Relaxed structures: TiCrAlC

Biaxial strain was applied to TiCrAlC in the (0001) plane. Positive strain is tensile. The atoms and the rest of the lattice relaxed, so that the only stress is the imposed one.

TiCrAlC (P-3m1), relaxed in WC (SIESTA):
{"group": "P-3m1", "cell": {"a": 2.941, "c": 13.081}, "sites": [["Al", "2d", "1/3", "2/3", 0.7339], ["C", "1a", 0, 0, 0], ["C", "1b", 0, 0, 0.5], ["Cr", "2d", "1/3", "2/3", 0.4225], ["Ti", "2d", "1/3", "2/3", 0.0901]]}

TiCrAlC (P-3m1), -2% biaxial strain in the (0001) plane, relaxed in PBE (VASP):
{"group": "P-3m1", "cell": {"a": 2.903, "c": 13.291}, "sites": [["Al", "2d", "1/3", "2/3", 0.7339], ["C", "1a", 0, 0, 0], ["C", "1b", 0, 0, 0.5], ["Cr", "2d", "1/3", "2/3", 0.4215], ["Ti", "2d", "1/3", "2/3", 0.0905]]}

TiCrAlC (P-3m1), -2% biaxial strain in the (0001) plane, relaxed in WC (SIESTA):
{"group": "P-3m1", "cell": {"a": 2.883, "c": 13.256}, "sites": [["Al", "2d", "1/3", "2/3", 0.7341], ["C", "1a", 0, 0, 0], ["C", "1b", 0, 0, 0.5], ["Cr", "2d", "1/3", "2/3", 0.4216], ["Ti", "2d", "1/3", "2/3", 0.0906]]}

TiCrAlC (P-3m1), -1% biaxial strain in the (0001) plane, relaxed in PBE (VASP):
{"group": "P-3m1", "cell": {"a": 2.933, "c": 13.203}, "sites": [["Al", "2d", "1/3", "2/3", 0.7338], ["C", "1a", 0, 0, 0], ["C", "1b", 0, 0, 0.5], ["Cr", "2d", "1/3", "2/3", 0.4219], ["Ti", "2d", "1/3", "2/3", 0.0902]]}

TiCrAlC (P-3m1), -1% biaxial strain in the (0001) plane, relaxed in WC (SIESTA):
{"group": "P-3m1", "cell": {"a": 2.912, "c": 13.167}, "sites": [["Al", "2d", "1/3", "2/3", 0.734], ["C", "1a", 0, 0, 0], ["C", "1b", 0, 0, 0.5], ["Cr", "2d", "1/3", "2/3", 0.4221], ["Ti", "2d", "1/3", "2/3", 0.0904]]}

TiCrAlC (P-3m1), +1% biaxial strain in the (0001) plane, relaxed in PBE (VASP):
{"group": "P-3m1", "cell": {"a": 2.992, "c": 13.045}, "sites": [["Al", "2d", "1/3", "2/3", 0.7336], ["C", "1a", 0, 0, 0], ["C", "1b", 0, 0, 0.5], ["Cr", "2d", "1/3", "2/3", 0.4228], ["Ti", "2d", "1/3", "2/3", 0.0898]]}

TiCrAlC (P-3m1), +1% biaxial strain in the (0001) plane, relaxed in WC (SIESTA):
{"group": "P-3m1", "cell": {"a": 2.971, "c": 13.001}, "sites": [["Al", "2d", "1/3", "2/3", 0.7338], ["C", "1a", 0, 0, 0], ["C", "1b", 0, 0, 0.5], ["Cr", "2d", "1/3", "2/3", 0.423], ["Ti", "2d", "1/3", "2/3", 0.0899]]}

TiCrAlC (P-3m1), +2% biaxial strain in the (0001) plane, relaxed in PBE (VASP):
{"group": "P-3m1", "cell": {"a": 3.022, "c": 12.971}, "sites": [["Al", "2d", "1/3", "2/3", 0.7334], ["C", "1a", 0, 0, 0], ["C", "1b", 0, 0, 0.5], ["Cr", "2d", "1/3", "2/3", 0.4233], ["Ti", "2d", "1/3", "2/3", 0.0897]]}

TiCrAlC (P-3m1), +2% biaxial strain in the (0001) plane, relaxed in WC (SIESTA):
{"group": "P-3m1", "cell": {"a": 3.0, "c": 12.925}, "sites": [["Al", "2d", "1/3", "2/3", 0.7337], ["C", "1a", 0, 0, 0], ["C", "1b", 0, 0, 0.5], ["Cr", "2d", "1/3", "2/3", 0.4235], ["Ti", "2d", "1/3", "2/3", 0.0897]]}

TiCrAlC (P-3m1), +2% biaxial strain in the (0001) plane, other dimensions held, relaxed in PBE (VASP):
{"group": "P-3m1", "cell": {"a": 3.022, "c": 13.12}, "sites": [["Al", "2d", "1/3", "2/3", 0.7332], ["C", "1a", 0, 0, 0], ["C", "1b", 0, 0, 0.5], ["Cr", "2d", "1/3", "2/3", 0.4237], ["Ti", "2d", "1/3", "2/3", 0.0891]]}

TiCrAlC (P-3m1), +2% biaxial strain in the (0001) plane, other dimensions held, relaxed in WC (SIESTA):
{"group": "P-3m1", "cell": {"a": 3.0, "c": 13.081}, "sites": [["Al", "2d", "1/3", "2/3", 0.7335], ["C", "1a", 0, 0, 0], ["C", "1b", 0, 0, 0.5], ["Cr", "2d", "1/3", "2/3", 0.424], ["Ti", "2d", "1/3", "2/3", 0.0891]]}
